Relaxed structures: Bi2AsTe

One point defect at a time was put into Bi2AsTe: Bi vacancy; As-on-Bi antisite; He interstitial. The perfect cell has 32 atoms. Its lattice was held, and the atoms relaxed.

Bi2AsTe (R-3m), relaxed in LDA (CP2K):
{"group": "R-3m", "cell": {"a": 4.447, "c": 20.251}, "sites": [["As", "3a", 0, 0, 0], ["Bi", "6c", 0, 0, 0.2599], ["Te", "3b", 0, 0, 0.5]]}

A neutral Bi vacancy in Bi2AsTe (R-3m), 32-atom cell, relaxed in r2SCAN (our DFT code):
{"group": "R3m", "cell": {"a": 9.025, "c": 40.999}, "sites": [["As", "3a", 0, 0, 0.4995], ["As", "3a", 0, 0, 0.9998], ["As", "9b", 0.0016, 0.5008, 0.0005], ["As", "9b", 0.0141, 0.5071, 0.5003], ["Bi", "3a", 0, 0, 0.3751], ["Bi", "3a", 0, 0, 0.6307], ["Bi", "3a", 0, 0, 0.8685], ["Bi", "9b", 0.1668, 0.3336, 0.2016], ["Bi", "9b", 0.1678, 0.3356, 0.4624], ["Bi", "9b", 0.168, 0.336, 0.9629], ["Bi", "9b", 0.1681, 0.3362, 0.7033], ["Te", "3a", 0, 0, 0.2499], ["Te", "3a", 0, 0, 0.7496], ["Te", "9b", 0.0012, 0.5006, 0.7504], ["Te", "9b", 0.0096, 0.5048, 0.2509]]}

A neutral Bi vacancy in Bi2AsTe (R-3m), 32-atom cell, relaxed in PBEsol (our DFT code):
{"group": "R3m", "cell": {"a": 8.967, "c": 40.266}, "sites": [["As", "3a", 0, 0, 0.0006], ["As", "3a", 0, 0, 0.5002], ["As", "9b", 0.1684, 0.3369, 0.8329], ["As", "9b", 0.1727, 0.3453, 0.3333], ["Bi", "3a", 0, 0, 0.1251], ["Bi", "3a", 0, 0, 0.631], ["Bi", "3a", 0, 0, 0.8688], ["Bi", "9b", 0.0011, 0.5005, 0.3709], ["Bi", "9b", 0.0014, 0.5007, 0.8705], ["Bi", "9b", 0.0024, 0.5012, 0.1299], ["Bi", "9b", 0.1672, 0.3344, 0.965], ["Te", "3a", 0, 0, 0.2503], ["Te", "3a", 0, 0, 0.7505], ["Te", "9b", 0.1684, 0.3369, 0.0827], ["Te", "9b", 0.1715, 0.3429, 0.5827]]}

A neutral As-on-Bi antisite in Bi2AsTe (R-3m), 32-atom cell, relaxed in r2SCAN (our DFT code) (doubtful: the cell, or its vacuum, may be too small for this result):
{"group": "R3m", "cell": {"a": 9.025, "c": 40.999}, "sites": [["As", "3a", 0, 0, 0.0004], ["As", "3a", 0, 0, 0.1283], ["As", "3a", 0, 0, 0.5004], ["As", "9b", 0.1692, 0.3384, 0.3318], ["As", "9b", 0.2004, 0.4007, 0.8279], ["Bi", "3a", 0, 0, 0.3736], ["Bi", "3a", 0, 0, 0.6275], ["Bi", "3a", 0, 0, 0.8574], ["Bi", "9b", 0.1682, 0.3363, 0.2051], ["Bi", "9b", 0.1692, 0.3383, 0.9646], ["Bi", "9b", 0.1709, 0.3419, 0.7059], ["Bi", "9b", 0.182, 0.364, 0.4715], ["Te", "3a", 0, 0, 0.2512], ["Te", "3a", 0, 0, 0.7512], ["Te", "9b", 0.1699, 0.3397, 0.0812], ["Te", "9b", 0.1707, 0.3415, 0.582]]}

A neutral As-on-Bi antisite in Bi2AsTe (R-3m), 32-atom cell, relaxed in PBEsol (our DFT code):
{"group": "R3m", "cell": {"a": 8.967, "c": 40.266}, "sites": [["As", "3a", 0, 0, 0.3705], ["As", "3a", 0, 0, 0.4992], ["As", "3a", 0, 0, 0.9989], ["As", "9b", 0.0096, 0.5048, 0.5006], ["As", "9b", 0.0461, 0.5231, 0.0039], ["Bi", "3a", 0, 0, 0.1266], ["Bi", "3a", 0, 0, 0.638], ["Bi", "3a", 0, 0, 0.8728], ["Bi", "9b", 0.0004, 0.5002, 0.8689], ["Bi", "9b", 0.0021, 0.5011, 0.1284], ["Bi", "9b", 0.0068, 0.5034, 0.3671], ["Bi", "9b", 0.1673, 0.3347, 0.9621], ["Te", "3a", 0, 0, 0.2488], ["Te", "3a", 0, 0, 0.7487], ["Te", "9b", 0.0038, 0.5019, 0.7493], ["Te", "9b", 0.0177, 0.5088, 0.2519]]}

A neutral As-on-Bi antisite in Bi2AsTe (R-3m), 32-atom cell, relaxed in LDA (CP2K):
{"group": "R3m", "cell": {"a": 8.893, "c": 40.502}, "sites": [["As", "3a", 0, 0, 0.0011], ["As", "3a", 0, 0, 0.1297], ["As", "3a", 0, 0, 0.5011], ["As", "9b", 0.1708, 0.3417, 0.3328], ["As", "9b", 0.1891, 0.3781, 0.8296], ["Bi", "3a", 0, 0, 0.3739], ["Bi", "3a", 0, 0, 0.6278], ["Bi", "3a", 0, 0, 0.8631], ["Bi", "9b", 0, 0.5, 0.6307], ["Bi", "9b", 0.0018, 0.5009, 0.871], ["Bi", "9b", 0.1674, 0.3348, 0.7048], ["Bi", "9b", 0.1694, 0.3388, 0.4657], ["Te", "3a", 0, 0, 0.2513], ["Te", "3a", 0, 0, 0.7514], ["Te", "9b", 0.1676, 0.3352, 0.0841], ["Te", "9b", 0.1746, 0.3492, 0.5815]]}

A neutral He interstitial in Bi2AsTe (R-3m), 32-atom cell, relaxed in r2SCAN (our DFT code):
{"group": "R3m", "cell": {"a": 9.025, "c": 40.999}, "sites": [["As", "3a", 0, 0, 0.5006], ["As", "3a", 0, 0, 0.9973], ["As", "9b", 0.1691, 0.3381, 0.834], ["As", "9b", 0.1699, 0.3397, 0.3332], ["Bi", "3a", 0, 0, 0.1319], ["Bi", "3a", 0, 0, 0.3693], ["Bi", "3a", 0, 0, 0.6282], ["Bi", "3a", 0, 0, 0.8689], ["Bi", "9b", 0.0056, 0.5028, 0.8707], ["Bi", "9b", 0.0067, 0.5034, 0.6299], ["Bi", "9b", 0.0077, 0.5039, 0.1307], ["Bi", "9b", 0.0111, 0.5055, 0.3694], ["He", "3a", 0, 0, 0.0633], ["Te", "3a", 0, 0, 0.2498], ["Te", "3a", 0, 0, 0.749], ["Te", "9b", 0.1682, 0.3364, 0.5832], ["Te", "9b", 0.1738, 0.3476, 0.0845]]}

A neutral He interstitial in Bi2AsTe (R-3m), 32-atom cell, relaxed in PBEsol (our DFT code):
{"group": "R3m", "cell": {"a": 8.967, "c": 40.266}, "sites": [["As", "3a", 0, 0, 0.5022], ["As", "3a", 0, 0, 0.9995], ["As", "9b", 0.0015, 0.5008, 0.9995], ["As", "9b", 0.0034, 0.5017, 0.5003], ["Bi", "3a", 0, 0, 0.1305], ["Bi", "3a", 0, 0, 0.3676], ["Bi", "3a", 0, 0, 0.6303], ["Bi", "3a", 0, 0, 0.8711], ["Bi", "9b", 0.1673, 0.3347, 0.9629], ["Bi", "9b", 0.1676, 0.3352, 0.2036], ["Bi", "9b", 0.168, 0.336, 0.7028], ["Bi", "9b", 0.1696, 0.3391, 0.464], ["He", "3a", 0, 0, 0.4359], ["Te", "3a", 0, 0, 0.25], ["Te", "3a", 0, 0, 0.7505], ["Te", "9b", 0.001, 0.5005, 0.2502], ["Te", "9b", 0.0114, 0.5057, 0.7492]]}
